Relaxed structures: Au7Ag2In2

Films of Au7Ag2In2 with (110) faces were cut to different thicknesses. Each has the bulk's composition, and bare surfaces. Indices refer to the conventional cell of the ordered crystal (C2/m). The in-plane lattice was held at the bulk's, and all atoms relaxed.

Au7Ag2In2 (C2/m), relaxed in PBEsol:
{"group": "C2/m", "cell": {"a": 9.139, "b": 9.717, "c": 5.269, "beta": 118.43}, "sites": [["Ag", "4g", 0, 0.1574, 0], ["Au", "2c", 0, 0, 0.5], ["Au", "4i", 0.2183, 0.5, 0.9425], ["Au", "8j", 0.1755, 0.2427, 0.6813], ["In", "4i", 0.1328, 0.5, 0.3704]]}

The (110) surface of Au7Ag2In2 (C2/m), 6.2 Å film, relaxed in r2SCAN:
11
Lattice="5.3439 0.01 0 -2.196 6.3526 0 0 0 18.1794" pbc="T T F"
In -0.894 3.33 6.878
Au 4.77 0.522 7.086
Ag 2.145 0.039 7.337
Au 1.737 4.195 7.308
Au 0.73 2.071 8.984
Au -1.734 5.16 9.09
Au 3.341 1.907 9.196
Ag 1.926 3.939 10.843
Au 0.139 6.136 10.872
Au -0.699 3.456 11.093
In 4.966 0.648 11.301

The (110) surface of Au7Ag2In2 (C2/m), 6.2 Å film, relaxed in PBEsol:
11
Lattice="5.2692 0.0009 0 -2.176 6.3044 0 0 0 18.1794" pbc="T T F"
In -0.897 3.311 6.886
Au 4.724 0.499 7.097
Au 1.698 4.139 7.347
Ag 2.132 0.03 7.366
Au 0.713 2.037 9
Au -1.719 5.121 9.09
Au 3.295 1.902 9.18
Ag 1.875 3.909 10.813
Au 0.133 6.104 10.833
Au -0.716 3.44 11.082
In 4.905 0.628 11.293

The (110) surface of Au7Ag2In2 (C2/m), 12.4 Å film, relaxed in r2SCAN:
22
Lattice="5.3439 0.01 0 -2.196 6.3526 0 0 0 24.3721" pbc="T T F"
In 4.212 2.872 6.619
Au 1.556 4.068 7.217
Au -1.198 5.42 7.377
Ag 3.427 0.412 7.809
Au 0.665 1.597 8.348
Au 3.017 2.832 9.385
Ag 0.21 4.157 9.714
Au 2.732 5.529 9.907
Au 2.142 0.487 10.587
In -0.415 1.62 11.109
Au 3.809 4.088 12.042
Au 1.2 5.056 12.33
In 2.277 1.161 13.263
Au -0.281 2.294 13.785
Au 2.277 3.615 14.465
Ag -0.545 4.976 14.658
Au 1.992 6.312 14.987
Au 1.196 1.184 16.024
Ag 3.778 2.379 16.563
Au 0.863 3.713 16.995
Au 3.453 5.076 17.155
In 0.797 6.271 17.753

The (110) surface of Au7Ag2In2 (C2/m), 12.4 Å film, relaxed in PBEsol:
22
Lattice="5.2692 0.0009 0 -2.176 6.3044 0 0 0 24.3721" pbc="T T F"
In 4.092 2.795 6.68
Au 1.486 4.006 7.273
Au -1.217 5.328 7.46
Ag 3.344 0.379 7.854
Au 0.621 1.547 8.389
Au 2.943 2.773 9.439
Ag 0.193 4.045 9.75
Au 2.637 5.46 9.917
Au 2.095 0.397 10.558
In -0.411 1.573 11.17
Au 3.75 4.055 12.025
Au 1.174 5.005 12.347
In 2.242 1.182 13.202
Au -0.264 2.358 13.814
Au 2.287 3.6 14.455
Ag -0.538 5.015 14.622
Au 1.981 6.288 14.933
Au 1.21 1.208 15.983
Ag 3.756 2.377 16.518
Au 0.872 3.732 16.912
Au 3.437 5.055 17.099
In 0.832 6.265 17.692

The (110) surface of Au7Ag2In2 (C2/m), 18.6 Å film, relaxed in r2SCAN:
33
Lattice="5.3439 0.01 0 -2.196 6.3526 0 0 0 30.5647" pbc="T T F"
In -0.429 3.12 6.644
Au -1.261 5.739 6.647
Au 2.215 3.738 7.245
Ag 3.477 0.056 7.808
Au 1.025 1.526 8.408
Au 3.499 5.274 9.286
Au 3.782 2.432 9.424
Ag 0.931 3.952 9.9
Au 2.395 0.321 10.675
In 5.051 0.675 11.4
Au 3.838 4.182 11.736
Au 1.209 4.861 12.598
In 2.388 2.05 12.97
Au -0.252 2.449 13.529
Ag -1.222 5.145 14.357
Au 3.772 0.341 14.805
Au 1.399 3.973 15.282
Au 1.223 1.253 15.76
Ag 4.021 2.801 16.208
Au 3.051 5.497 17.035
In 0.411 5.896 17.595
Au 1.59 3.085 17.966
Au -1.039 3.764 18.828
In -0.056 0.919 19.165
Au 2.6 1.273 19.89
Ag 1.867 3.994 20.665
Au -0.984 5.514 21.14
Au -0.7 2.673 21.278
Au 3.97 0.068 22.157
Ag 1.518 1.537 22.757
Au 0.584 4.208 23.32
Au 4.06 2.207 23.917
In 3.228 4.826 23.92

The (110) surface of Au7Ag2In2 (C2/m), 18.6 Å film, relaxed in PBEsol:
33
Lattice="5.2692 0.0009 0 -2.176 6.3044 0 0 0 30.5647" pbc="T T F"
In -0.937 2.824 6.84
Au -1.213 5.468 6.869
Au 1.657 3.814 7.335
Ag 3.395 0.252 7.687
Au 0.799 1.392 8.466
Au 2.993 5.17 9.379
Au 3.342 2.389 9.561
Ag 0.683 3.628 10.125
Au 2.229 0.064 10.597
In 4.876 0.726 11.401
Au 3.658 4.138 11.776
Au 1.105 4.871 12.674
In 2.291 1.889 12.955
Au -0.298 2.481 13.532
Ag -1.255 5.104 14.357
Au 3.746 0.337 14.845
Au 1.373 3.938 15.282
Au 1.176 1.235 15.719
Ag 4.002 2.773 16.207
Au 3.045 5.395 17.033
In 0.455 5.987 17.61
Au 1.641 3.005 17.891
Au -0.912 3.739 18.788
In 0.047 0.846 19.164
Au 2.693 1.508 19.967
Ag 2.063 4.249 20.44
Au -0.596 5.487 21.004
Au -0.246 2.707 21.185
Au 4.123 0.18 22.099
Ag 1.527 1.32 22.878
Au 1.09 4.063 23.23
Au 3.959 2.408 23.696
In -1.586 5.052 23.725
